Relaxed structures: Ti2WSi2

The outermost plane of Ti on both faces of a (101) film of Ti2WSi2 was replaced by Zr, Nb or Hf. The film has 35 atoms in its cell. They relaxed, at the in-plane lattice that an earlier step gave it.

A (101) film of Ti2WSi2, about 11 Å thick (on the ordered crystal's own axes), relaxed in PBEsol:
35
Lattice="6.4968 0 0 0 7.3406 0 0 0 23.1137" pbc="T T F"
Si 1.008 1.345 6.556
Ti 4.513 4.85 6.73
W 3.335 1.985 7.298
Si 5.768 2.78 7.263
Ti 2.186 6.787 7.655
Si 2.295 4.192 7.832
Ti 5.394 0.264 7.998
W 6.464 4.889 8.616
Si 4.037 5.659 8.972
Ti 1.158 2.269 9.06
Ti 4.373 3.132 9.493
Si 0.821 7.063 9.661
W 3.253 0.489 10.044
Si 5.677 1.22 10.419
Ti 2.1 5.116 10.574
Ti 5.374 6.046 11.051
Si 2.418 2.624 11.179
W 0 3.364 11.557
Si 4.079 4.104 11.934
Ti 1.123 0.683 12.063
Ti 4.397 1.612 12.54
Si 0.82 5.508 12.695
W 3.244 6.239 13.069
Si 5.676 7.006 13.453
Ti 2.124 3.596 13.621
Si 2.46 1.069 14.141
Ti 5.338 4.459 14.053
W 0.032 1.839 14.498
Ti 1.102 6.464 15.115
Si 4.201 2.536 15.282
Ti 4.311 7.282 15.459
W 3.162 4.743 15.816
Si 0.729 3.948 15.85
Ti 1.984 1.879 16.384
Si 5.489 5.383 16.558

A (101) film of Ti2WSi2, about 11 Å thick (on the ordered crystal's own axes), relaxed in r2SCAN:
35
Lattice="6.4968 0 0 0 7.3406 0 0 0 23.1137" pbc="T T F"
Si 1.01 1.372 6.488
Ti 4.511 4.871 6.678
W 3.338 2.031 7.234
Si 5.779 2.805 7.202
Ti 2.174 6.815 7.617
Si 2.302 4.222 7.808
Ti 5.399 0.29 7.954
W 6.466 4.908 8.582
Si 4.037 5.679 8.935
Ti 1.159 2.284 9.024
Ti 4.377 3.147 9.46
Si 0.818 7.077 9.644
W 3.254 0.501 10.021
Si 5.679 1.228 10.405
Ti 2.107 5.13 10.568
Ti 5.374 6.044 11.041
Si 2.419 2.632 11.169
W 0 3.364 11.557
Si 4.078 4.096 11.945
Ti 1.123 0.684 12.073
Ti 4.39 1.598 12.546
Si 0.818 5.5 12.708
W 3.243 6.227 13.092
Si 5.679 6.992 13.47
Ti 2.12 3.581 13.654
Ti 5.338 4.445 14.09
Si 2.46 1.049 14.178
W 0.031 1.82 14.532
Ti 1.098 6.438 15.16
Si 4.195 2.506 15.306
Ti 4.323 7.254 15.496
Si 0.718 3.923 15.911
W 3.159 4.697 15.88
Ti 1.986 1.858 16.435
Si 5.487 5.356 16.626

A (101) film of Ti2WSi2, about 11 Å thick (on the ordered crystal's own axes), with Zr for the outermost Ti, relaxed in PBEsol:
35
Lattice="6.4968 0 0 0 7.3406 0 0 0 23.0023" pbc="T T F"
Si 1.005 1.341 6.491
Zr 4.52 4.945 6.499
W 3.333 1.971 7.236
Si 5.769 2.774 7.211
Ti 2.162 6.773 7.598
Si 2.289 4.18 7.766
Ti 5.39 0.271 7.955
W 6.474 4.89 8.563
Si 4.032 5.659 8.912
Ti 1.159 2.262 9.002
Ti 4.374 3.136 9.428
Si 0.819 7.061 9.613
W 3.252 0.489 9.991
Si 5.675 1.223 10.367
Ti 2.102 5.114 10.514
Ti 5.37 6.046 10.993
Si 2.418 2.626 11.123
W 0 3.364 11.501
Si 4.079 4.103 11.88
Ti 1.127 0.682 12.009
Ti 4.395 1.614 12.488
Si 0.821 5.505 12.635
W 3.245 6.239 13.011
Si 5.678 7.007 13.39
Ti 2.122 3.593 13.574
Ti 5.337 4.467 14.001
Si 2.465 1.069 14.09
W 0.023 1.838 14.439
Ti 1.106 6.457 15.047
Si 4.207 2.548 15.236
Ti 4.335 7.295 15.404
Si 0.728 3.954 15.792
W 3.164 4.757 15.766
Zr 1.977 1.783 16.503
Si 5.492 5.387 16.511

A (101) film of Ti2WSi2, about 11 Å thick (on the ordered crystal's own axes), with Zr for the outermost Ti, relaxed in r2SCAN:
35
Lattice="6.4968 0 0 0 7.3406 0 0 0 23.0023" pbc="T T F"
Si 1.006 1.369 6.422
Zr 4.517 4.966 6.441
W 3.336 2.016 7.17
Si 5.78 2.799 7.151
Ti 2.148 6.804 7.562
Si 2.297 4.211 7.742
Ti 5.394 0.3 7.913
W 6.476 4.91 8.528
Si 4.032 5.678 8.873
Ti 1.162 2.276 8.964
Ti 4.379 3.151 9.396
Si 0.816 7.076 9.597
W 3.253 0.5 9.969
Si 5.677 1.231 10.355
Ti 2.107 5.127 10.506
Ti 5.368 6.046 10.983
Si 2.419 2.633 11.112
W 0 3.364 11.501
Si 4.078 4.095 11.89
Ti 1.129 0.682 12.019
Ti 4.39 1.602 12.496
Si 0.819 5.497 12.648
W 3.244 6.228 13.033
Si 5.681 6.993 13.405
Ti 2.118 3.577 13.607
Ti 5.335 4.452 14.038
Si 2.465 1.05 14.129
W 0.021 1.818 14.474
Ti 1.103 6.428 15.089
Si 4.2 2.517 15.26
Ti 4.349 7.265 15.44
W 3.161 4.712 15.832
Si 0.717 3.929 15.851
Zr 1.979 1.762 16.561
Si 5.491 5.359 16.581

A (101) film of Ti2WSi2, about 11 Å thick (on the ordered crystal's own axes), with Nb for the outermost Ti, relaxed in PBEsol:
35
Lattice="6.4968 0 0 0 7.3406 0 0 0 23.0023" pbc="T T F"
Si 1.028 1.337 6.49
Nb 4.528 4.895 6.68
W 3.344 2.002 7.237
Si 5.777 2.757 7.194
Ti 2.195 6.766 7.587
Si 2.284 4.188 7.767
Ti 5.375 0.246 7.931
W 6.451 4.884 8.556
Ti 1.165 2.265 8.997
Si 4.021 5.658 8.96
Ti 4.369 3.133 9.435
Si 0.82 7.059 9.591
W 3.248 0.495 9.986
Si 5.677 1.22 10.353
Ti 2.099 5.121 10.529
Ti 5.383 6.047 11.002
Si 2.415 2.627 11.123
W 0 3.364 11.501
Si 4.082 4.101 11.88
Ti 1.114 0.681 12.001
Ti 4.397 1.608 12.473
Si 0.82 5.508 12.649
W 3.249 6.233 13.017
Si 5.677 7.01 13.411
Ti 2.127 3.595 13.568
Si 2.475 1.07 14.043
Ti 5.332 4.463 14.005
W 0.046 1.844 14.446
Ti 1.121 6.482 15.071
Si 4.213 2.54 15.235
Ti 4.302 7.303 15.416
Si 0.72 3.971 15.809
W 3.153 4.726 15.765
Nb 1.969 1.833 16.322
Si 5.469 5.391 16.512

A (101) film of Ti2WSi2, about 11 Å thick (on the ordered crystal's own axes), with Nb for the outermost Ti, relaxed in r2SCAN:
35
Lattice="6.4968 0 0 0 7.3406 0 0 0 23.0023" pbc="T T F"
Si 1.029 1.367 6.423
Nb 4.53 4.924 6.628
Si 5.783 2.78 7.136
W 3.344 2.042 7.179
Ti 2.181 6.795 7.55
Si 2.294 4.219 7.747
Ti 5.376 0.274 7.893
W 6.451 4.903 8.521
Si 4.022 5.677 8.923
Ti 1.166 2.281 8.961
Ti 4.372 3.149 9.407
Si 0.816 7.073 9.577
W 3.248 0.506 9.964
Si 5.678 1.227 10.343
Ti 2.108 5.134 10.52
Ti 5.382 6.044 10.991
Si 2.415 2.635 11.113
W 0 3.364 11.501
Si 4.082 4.093 11.89
Ti 1.115 0.684 12.011
Ti 4.389 1.594 12.482
Si 0.819 5.501 12.66
W 3.249 6.222 13.039
Si 5.681 6.996 13.426
Ti 2.125 3.579 13.596
Ti 5.331 4.447 14.041
Si 2.475 1.051 14.08
W 0.046 1.826 14.481
Ti 1.121 6.454 15.11
Si 4.202 2.509 15.255
Ti 4.316 7.274 15.452
W 3.153 4.687 15.824
Si 0.714 3.949 15.866
Nb 1.967 1.804 16.374
Si 5.468 5.362 16.579

A (101) film of Ti2WSi2, about 11 Å thick (on the ordered crystal's own axes), with Hf for the outermost Ti, relaxed in PBEsol:
35
Lattice="6.4968 0 0 0 7.3406 0 0 0 23.0023" pbc="T T F"
Si 1.01 1.346 6.492
Hf 4.525 4.944 6.539
W 3.335 1.974 7.231
Si 5.768 2.772 7.207
Ti 2.172 6.774 7.594
Si 2.292 4.182 7.766
Ti 5.393 0.261 7.948
W 6.47 4.89 8.56
Si 4.029 5.658 8.931
Ti 1.16 2.263 8.999
Ti 4.373 3.132 9.429
Si 0.822 7.062 9.607
W 3.252 0.49 9.991
Si 5.677 1.222 10.361
Ti 2.096 5.114 10.519
Ti 5.374 6.048 10.999
Si 2.417 2.626 11.122
W 0 3.364 11.501
Si 4.08 4.103 11.88
Ti 1.122 0.68 12.004
Ti 4.401 1.614 12.483
Si 0.82 5.506 12.641
W 3.245 6.238 13.012
Si 5.675 7.007 13.395
Ti 2.124 3.596 13.573
Ti 5.337 4.465 14.003
Si 2.468 1.07 14.072
W 0.027 1.839 14.442
Ti 1.104 6.467 15.055
Si 4.205 2.547 15.237
Ti 4.325 7.295 15.409
Si 0.729 3.956 15.796
W 3.162 4.754 15.772
Hf 1.972 1.784 16.463
Si 5.487 5.382 16.511

A (101) film of Ti2WSi2, about 11 Å thick (on the ordered crystal's own axes), with Hf for the outermost Ti, relaxed in r2SCAN:
35
Lattice="6.4968 0 0 0 7.3406 0 0 0 23.0023" pbc="T T F"
Si 1.013 1.375 6.421
Hf 4.517 4.955 6.489
Si 5.781 2.797 7.146
W 3.339 2.022 7.163
Ti 2.159 6.805 7.557
Si 2.297 4.213 7.743
Ti 5.398 0.289 7.903
W 6.472 4.909 8.526
Si 4.03 5.677 8.892
Ti 1.162 2.277 8.963
Ti 4.378 3.148 9.397
Si 0.819 7.077 9.591
W 3.254 0.502 9.968
Si 5.679 1.23 10.348
Ti 2.102 5.128 10.513
Ti 5.373 6.048 10.988
Si 2.418 2.633 11.112
W 0 3.364 11.501
Si 4.079 4.095 11.89
Ti 1.124 0.681 12.014
Ti 4.395 1.6 12.49
Si 0.818 5.498 12.654
W 3.243 6.226 13.034
Si 5.678 6.992 13.411
Ti 2.119 3.58 13.606
Ti 5.335 4.452 14.04
Si 2.467 1.051 14.11
W 0.025 1.819 14.476
Ti 1.099 6.439 15.099
Si 4.199 2.515 15.259
Ti 4.337 7.264 15.445
W 3.157 4.706 15.839
Si 0.715 3.931 15.856
Hf 1.98 1.773 16.513
Si 5.483 5.353 16.581
